Orthorhombic W2AuPd3 from first principles

This crystal was modelled from W2PtPd3 (Pmm2) by replacing Pt by Au.

We optimised the atoms and lattice with plane-wave r2SCAN in our DFT code, keeping the symmetry. For comparison we relaxed it with the hybrid HSE06 (our DFT code), PBEsol (our DFT code) and the machine-learned potential PET-MAD-S 1.6.

Computing times, on virtual CPUs of a shared AMD EPYC server
Method | k-points | One run
r2SCAN (our DFT code) | 15×10×5 | 2 min on 1 CPU
PBEsol (our DFT code) | 15×10×5 | 95 s on 1 CPU
MGGAC (VASP) | 15×10×5 | not given
r2SCAN+SOC (our DFT code) | 15×10×5 | 1.9 min on 2 CPUs
HSE06 (our DFT code) | 12×8×4 | 66 s on 6 CPUs
HISS (our DFT code) | 12×8×4 | 64 s on 6 CPUs
PET-MAD-S 1.6 | n/a | under 1 s on 1 CPU
One run is the wall time to compute the 6-atom cell from scratch, at fixed geometry with those k-points, plus any analysis of its bands, orbitals and charges, which differs between methods.

HSE06 tends to make a metal's bands too wide and its moments too large, so a GGA is often nearer to measurement. The density of states is a broadened average over interpolated bands, and can be 20% or more from the value at the Fermi level itself.

Property | Method and value
Formation energy (eV/atom) | r2SCAN gives 0.070, HSE06 gives 0.045, PBEsol gives −0.015, PET-MAD-S 1.6 gives 0.059
Volume per atom (Å³) | r2SCAN gives 15.22, HSE06 gives 15.10, PBEsol gives 14.97, PET-MAD-S 1.6 gives 15.31
Bulk modulus (GPa) | PBEsol gives 264, PET-MAD-S 1.6 gives 232
Density of states at E_F (states/eV per atom) | r2SCAN gives 0.51, HSE06 gives 0.41, PBEsol gives 0.52
Shear modulus (GPa) | PBEsol gives 114, PET-MAD-S 1.6 gives 93
Debye temperature from elasticity (K) | PBEsol gives 357, PET-MAD-S 1.6 gives 324
Highest phonon at Γ (cm⁻¹) | r2SCAN gives 214, PBEsol gives 219, PET-MAD-S 1.6 gives 216

It has no band gap in r2SCAN, and the states at the Fermi level are mainly W d and Pd d. It has none in HSE06 or HISS either. The force field EAM disagrees on the volume per atom, giving 16.45 Å³.

At 0 K, r2SCAN finds no imaginary vibration at the zone centre. In r2SCAN it is unstable against its elements.

The crystal is orthorhombic (Pmm2). Its primitive cell in extended XYZ format, in Å:
6
Lattice="2.7691 0 0 0 3.9994 0 0 0 8.2446" pbc="T T T"
Pd 0 0 2.773
Pd 0 0 5.477
Pd 1.385 2 6.855
W 0 0 8.165
W 1.385 2 4.153
Au 1.385 2 1.351